Relaxed structures: In2Se5

In In2Se5, a fraction x of the Se atoms was replaced by S. Every composition used one cell of 7 atoms with 5 of these sites, and the atoms and the lattice relaxed.

In2Se5 (C2/m), unstable to distortion according to a learned potential, relaxed in rev-vdW-DF2 (Quantum ESPRESSO):
{"group": "C2/m", "cell": {"a": 12.661, "b": 3.965, "c": 9.192, "beta": 123.65}, "sites": [["In", "4i", 0.1105, 0.5, 0.3877], ["Se", "2a", 0, 0, 0], ["Se", "4i", 0.1008, 0.5, 0.9099], ["Se", "4i", 0.1766, 0, 0.6147]]}

In2Se3S2 (Cm), unstable to distortion according to a learned potential, relaxed in r2SCAN+D3(BJ) (VASP):
{"group": "Cm", "cell": {"a": 12.529, "b": 3.826, "c": 9.081, "beta": 123.75}, "sites": [["In", "2a", 0.1109, 0.5, 0.3804], ["In", "2a", 0.3891, 0, 0.6141], ["S", "2a", 0.0011, 0, 0.9986], ["S", "2a", 0.3242, 0.5, 0.4009], ["Se", "2a", 0.0985, 0.5, 0.9142], ["Se", "2a", 0.1738, 0, 0.6108], ["Se", "2a", 0.4023, 0, 0.0811]]}

In2Se3S2 (Cm), unstable to distortion according to a learned potential, relaxed in rev-vdW-DF2 (Quantum ESPRESSO):
{"group": "Cm", "cell": {"a": 12.487, "b": 3.851, "c": 9.068, "beta": 123.7}, "sites": [["In", "2a", 0.1093, 0.5, 0.3806], ["In", "2a", 0.3906, 0, 0.6136], ["S", "2a", 0.0012, 0, 0.9987], ["S", "2a", 0.3236, 0.5, 0.397], ["Se", "2a", 0.1025, 0.5, 0.9175], ["Se", "2a", 0.1747, 0, 0.6149], ["Se", "2a", 0.3981, 0, 0.0777]]}

In2Se2S3 (C2/m), unstable to distortion according to a learned potential, relaxed in rev-vdW-DF2 (Quantum ESPRESSO):
{"group": "C2/m", "cell": {"a": 12.349, "b": 3.813, "c": 8.997, "beta": 123.72}, "sites": [["In", "4i", 0.1092, 0.5, 0.3853], ["S", "2a", 0, 0, 0], ["S", "4i", 0.1766, 0, 0.6041], ["Se", "4i", 0.1044, 0.5, 0.9198]]}

In2SeS4 (C2/m), unstable to distortion according to a learned potential, relaxed in rev-vdW-DF2 (Quantum ESPRESSO):
{"group": "C2/m", "cell": {"a": 12.13, "b": 3.802, "c": 8.955, "beta": 123.73}, "sites": [["In", "4i", 0.1069, 0.5, 0.3846], ["S", "4i", 0.0983, 0.5, 0.9101], ["S", "4i", 0.1747, 0, 0.6039], ["Se", "2a", 0, 0, 0]]}

In2S5 (C2/m), unstable to distortion according to a learned potential, relaxed in r2SCAN+D3(BJ) (VASP):
{"group": "C2/m", "cell": {"a": 12.128, "b": 3.704, "c": 8.821, "beta": 123.55}, "sites": [["In", "4i", 0.1076, 0.5, 0.3787], ["S", "2a", 0, 0, 0], ["S", "4i", 0.0941, 0.5, 0.9175], ["S", "4i", 0.1729, 0, 0.6019]]}
